Monoclinic In2Al2P3Sb from first principles

In2Al2P3Sb was modelled from In2Al2As3Sb (Cm; itself made from InAs by substitution) by replacing As by P.

How was it computed?
We optimised the atoms and lattice with plane-wave r2SCAN in our DFT code, keeping the symmetry. We then ran the hybrid HSE06 (VASP) on the result. For comparison we relaxed it with PBEsol (our DFT code).

Computing times, on virtual CPUs of a shared Intel Xeon server
Method | k-points | One run
r2SCAN (our DFT code) | 9×9×5 | 3.3 min on 2 CPUs
PBEsol (our DFT code) | 9×9×5 | 3.1 min on 2 CPUs
r2SCAN+SOC (our DFT code) | 9×9×5 | 9.1 min on 2 CPUs
B1WC (VASP) | 5×5×3 | not given
HSE06 (VASP) | 5×5×3 | not given
One run is the wall time to compute the 8-atom cell from scratch, at fixed geometry with those k-points, plus any analysis of its bands, orbitals and charges, which differs between methods.

Spin-orbit coupling is left out of the properties listed below, though the crystal holds Sb. The formation energy's elemental references include orthorhombic P.

What does the calculation predict?
Property | Method and value
Band gap (eV) | r2SCAN gives 1.10, HSE06 gives 1.41, PBEsol gives 0.66
Formation energy (eV/atom) | r2SCAN gives −0.442, PBEsol gives −0.283
Volume per atom (Å³) | r2SCAN gives 25.01, PBEsol gives 24.72
Harmonic-mean electron mass (m_e) | r2SCAN gives 0.153
Harmonic-mean hole mass (m_e) | r2SCAN gives 0.23

In r2SCAN the gap is direct; the valence edge is mainly Sb p and P p; the conduction edge is mainly In s and P s. The tight-binding model GFN1-xTB has no result, as it failed a test of convergence.

What is known of its stability?
At 0 K, r2SCAN finds no imaginary vibration at the zone centre.

Where are the atoms?
data_In2Al2P3Sb
_symmetry_space_group_name_H-M 'Cm'
_symmetry_Int_Tables_number 8
_cell_length_a 13.624
_cell_length_b 4.146
_cell_length_c 7.183
_cell_angle_alpha 90
_cell_angle_beta 99.61
_cell_angle_gamma 90
loop_
_atom_site_label
_atom_site_fract_x
_atom_site_fract_y
_atom_site_fract_z
Al1 0.9268 0 0.2824
Al2 0.187 0 0.0659
P1 0.009 0 0.0189
P2 0.7494 0 0.2262
P3 0.2483 0 0.7714
In1 0.4381 0 0.8382
In2 0.6994 0 0.5624
Sb1 0.492 0 0.4846